Computed properties of LiAuMoCl6 (R3)

This crystal was derived from AgAuReCl6 (R3; itself made from ReAg2Cl6 by substitution) by replacing Ag by Li, then replacing Re by Mo.

Method
Structure relaxed by rev-vdW-DF2 in the program VASP.

Computing times, on virtual CPUs of a shared server
Method | k-points | One run
rev-vdW-DF2 (VASP) | 6×6×6 | 3.2 min on 8 CPUs
One run is the wall time to compute the 9-atom cell from scratch, at fixed geometry with those k-points, plus any analysis of its bands, orbitals and charges, which differs between methods.

A machine-learned potential finds that this structure, once disturbed, distorts and gains at least 21 meV per atom. The density of states is a broadened average over interpolated bands, and can be 20% or more from the value at the Fermi level itself. rev-vdW-DF2 often misses the gap of magnetic compounds like this one. The spins were started parallel, and another order may lie lower.

Structure
The crystal is trigonal (R3). Its primitive cell in JSON:
{"lattice_angstrom": [[3.1815, 1.8368, 5.7533], [-3.1815, 1.8368, 5.7533], [0.0, -3.6737, 5.7533]], "species": ["Cl", "Cl", "Cl", "Cl", "Cl", "Cl", "Li", "Mo", "Au"], "fractional": [[0.2492, 0.8502, 0.6204], [0.6204, 0.2492, 0.8502], [0.8502, 0.6204, 0.2492], [0.1084, 0.4019, 0.7262], [0.4019, 0.7262, 0.1084], [0.7262, 0.1084, 0.4019], [0.8082, 0.8082, 0.8082], [0.4877, 0.4877, 0.4877], [0.2479, 0.2479, 0.2479]]}

Properties
Method | Formation energy (eV/atom) | Spin moment per atom (μB) | Volume per atom (Å³) | Density of states at E_F (states/eV per atom)
rev-vdW-DF2 | −0.997 | 0.22 | 22.41 | 0.55

It has no band gap in rev-vdW-DF2, and the states at the Fermi level are mainly Mo d and Cl p.